Crystal record: ZrSn2Se6 (R-3)

The starting structure is that of SnSe2 (P-3m1), with 1/3 of the Sn replaced by Zr in one ordered arrangement.

HSE06+D3: hybrid DFT (VASP), gave the structure
r2SCAN+D3(BJ): meta-GGA DFT (our DFT code), relaxed for itself
r2SCAN: meta-GGA DFT (our DFT code), at the HSE06+D3 geometry
rVV10: plane-wave DFT (our DFT code), relaxed for itself

Computing times, on virtual CPUs of a shared AMD EPYC server
Method | k-points | One run
HSE06+D3 (VASP) | 3×3×3 | not given
rVV10 (our DFT code) | 6×6×6 | 64 s on 1 CPU
r2SCAN+D3(BJ) (our DFT code) | 6×6×6 | 64 s on 1 CPU
r2SCAN (our DFT code) | 6×6×6 | 59 s on 2 CPUs
One run is the wall time to compute the 9-atom cell from scratch, at fixed geometry with those k-points, plus any analysis of its bands, orbitals and charges, which differs between methods. Semilocal runs correct the energies, forces and stresses of HSE06+D3 (VASP) for a coarse k-mesh, and a single run's time leaves them out.

HSE06+D3 (VASP): In tests on layered crystals, this functional mostly had a layer's own lattice within 1%, but put the layers 2 to 3% too far apart. The HSE06+D3 k-mesh is coarse, which can put its gap about 0.05 eV off. The density of states is a broadened average over interpolated bands, and can be 20% or more from the value at the Fermi level itself.

The crystal is trigonal (R-3). Its primitive cell in extended XYZ format, in Å:
9
Lattice="3.3057 1.9086 6.4074 -3.3057 1.9086 6.4074 0 -3.8171 6.4074" pbc="T T T"
Se -1.113 1.918 11.177
Se -2.217 -0.004 8.045
Se -1.105 -1.923 11.177
Se 1.105 1.923 8.045
Se 2.217 0.004 11.177
Se 1.113 -1.918 8.045
Zr 0 0 9.611
Sn 0 0 16.023
Sn 0 0 3.199

At 0 K, rVV10 finds it unstable, with imaginary vibration at the zone centre (down to 26i cm⁻¹).

Property | Method and value
Band gap (eV) | HSE06+D3 gives 0.94, r2SCAN+D3(BJ) gives 0.33, r2SCAN gives 0.49, rVV10 gives 0.00
Formation energy (eV/atom) | r2SCAN+D3(BJ) gives −0.749, rVV10 gives −0.570
Volume per atom (Å³) | HSE06+D3 gives 26.95, r2SCAN+D3(BJ) gives 26.48, rVV10 gives 26.99
Bulk modulus (GPa) | rVV10 gives 34
Density of states at E_F (states/eV per atom) | rVV10 gives 0.34
Shear modulus (GPa) | rVV10 gives 13
Highest phonon at Γ (cm⁻¹) | rVV10 gives 218

In HSE06+D3 the valence edge is mainly Se p.